Relaxed structures: SbP

One point defect at a time was put into SbP: P interstitial; O interstitial. The perfect cell has 36 atoms. Its lattice was held, and the atoms relaxed.

SbP (P-1), relaxed in rVV10 (our DFT code):
{"group": "P-1", "cell": {"a": 3.252, "b": 5.648, "c": 6.259, "alpha": 75.11, "beta": 75.02, "gamma": 89.99}, "sites": [["P", "2i", 0.2679, 0.1403, 0.4641], ["Sb", "2i", 0.0707, 0.2565, 0.8595]]}

A neutral P interstitial in SbP (P-1), 36-atom cell, relaxed in LDA (CP2K):
37
Lattice="-7.9012 -5.6772 0.9822 -4.7423 8.1404 4.0521 -7.9159 3.2755 -5.7759" pbc="T T T"
P -11.04 0.588 -4.386
Sb -7.768 3.216 -4.447
Sb -11.212 3.15 -4.304
Sb -12.765 -2.685 -2.902
Sb -10.977 6.085 -2.402
Sb -8.002 5.942 -2.304
Sb -14.201 5.994 -2.251
P -11.07 8.653 -2.044
P -14.277 8.588 -1.942
Sb -17.008 5.845 -1.723
Sb -3.44 -0.002 -1.402
Sb -12.621 0.193 -1.355
Sb -6.39 0.035 -1.269
Sb -9.666 0.116 -1.262
P -9.45 2.71 -1.276
P -6.385 2.599 -1.166
P -12.797 2.759 -1.246
P -15.86 2.861 -0.97
P -12.632 8.767 -0.511
P -9.554 8.607 -0.444
P -11.101 -3.096 -0.268
P -7.899 -2.965 -0.328
P -11.092 3.232 0.048
P -4.758 2.828 0.27
P -7.982 2.868 0.354
P -14.176 3.017 0.438
Sb -7.835 5.446 0.527
Sb -11.062 5.751 0.468
Sb -14.027 5.602 0.612
P -9.467 -2.967 1.192
P -6.386 -2.86 1.283
Sb -12.701 -0.285 1.501
Sb -9.576 -0.312 1.585
Sb -6.316 -0.262 1.609
P -10.608 2.259 1.946
Sb -12.772 2.589 3.399
P -9.434 5.107 3.957

A neutral O interstitial in SbP (P-1), 36-atom cell, relaxed in rVV10 (our DFT code):
37
Lattice="-8.1344 -5.9499 1.1113 -4.8483 8.3919 4.0512 -8.1541 3.5115 -6.1174" pbc="T T T"
P -11.376 0.722 -4.863
Sb -11.36 3.355 -4.704
Sb -8.062 3.354 -4.678
Sb -8.299 6.14 -2.384
Sb -14.647 6.202 -2.42
Sb -11.361 6.218 -2.448
P -14.574 8.833 -2.274
P -11.371 8.844 -2.173
Sb -9.936 0.224 -1.477
Sb -12.911 0.261 -1.474
Sb -3.315 0.323 -1.501
Sb -6.319 0.267 -1.401
P -13.029 2.904 -1.283
P -9.79 2.863 -1.27
P -16.319 2.82 -1.167
P -6.518 2.907 -1.228
P -13.009 9.1 -0.695
P -9.726 9.08 -0.701
P -8.108 -3.044 -0.153
P -11.398 -2.975 -0.135
P -11.412 3.132 0.232
P -14.634 3.095 0.26
P -8.184 3.059 0.27
P -4.896 3.23 0.26
Sb -14.713 5.739 0.449
Sb -8.41 5.702 0.533
Sb -17.881 5.764 0.508
Sb -11.425 5.751 0.462
P -6.457 -2.8 1.344
P -9.74 -2.798 1.355
Sb -9.524 -0.155 1.415
Sb -13.242 -0.081 1.436
Sb -6.207 -0.16 1.526
O -11.372 0.187 2.133
Sb -9.743 2.648 3.689
Sb -12.842 2.707 3.711
P -9.724 5.282 3.853

A neutral O interstitial in SbP (P-1), 36-atom cell, relaxed in LDA (CP2K):
37
Lattice="-7.9012 -5.6772 0.9822 -4.7423 8.1404 4.0521 -7.9159 3.2755 -5.7759" pbc="T T T"
P -11.053 0.596 -4.601
Sb -11.014 3.178 -4.394
Sb -7.847 3.174 -4.338
Sb -12.637 -2.519 -3.37
Sb -8.053 5.909 -2.185
Sb -14.215 5.957 -2.192
Sb -11.084 5.972 -2.197
P -14.16 8.531 -1.979
P -11.095 8.544 -1.838
Sb -9.676 0.231 -1.452
Sb -3.222 0.278 -1.479
Sb -6.181 0.226 -1.396
Sb -12.623 0.278 -1.397
P -9.539 2.813 -1.165
P -6.353 2.816 -1.173
P -12.685 2.867 -1.151
P -15.887 2.809 -1.029
P -12.682 8.721 -0.352
P -9.458 8.716 -0.406
P -7.874 -2.915 -0.262
P -11.083 -2.802 -0.214
P -7.95 2.906 0.346
P -4.769 3.04 0.315
P -14.237 2.988 0.394
P -11.103 2.971 0.362
Sb -14.298 5.579 0.636
Sb -11.107 5.538 0.651
Sb -8.144 5.494 0.678
P -6.277 -2.706 1.245
P -9.448 -2.711 1.252
Sb -9.215 -0.129 1.362
Sb -12.868 -0.05 1.457
Sb -6.057 -0.115 1.476
O -11.015 0.075 2.213
Sb -12.504 2.635 3.614
Sb -9.501 2.607 3.575
P -9.476 5.193 3.758
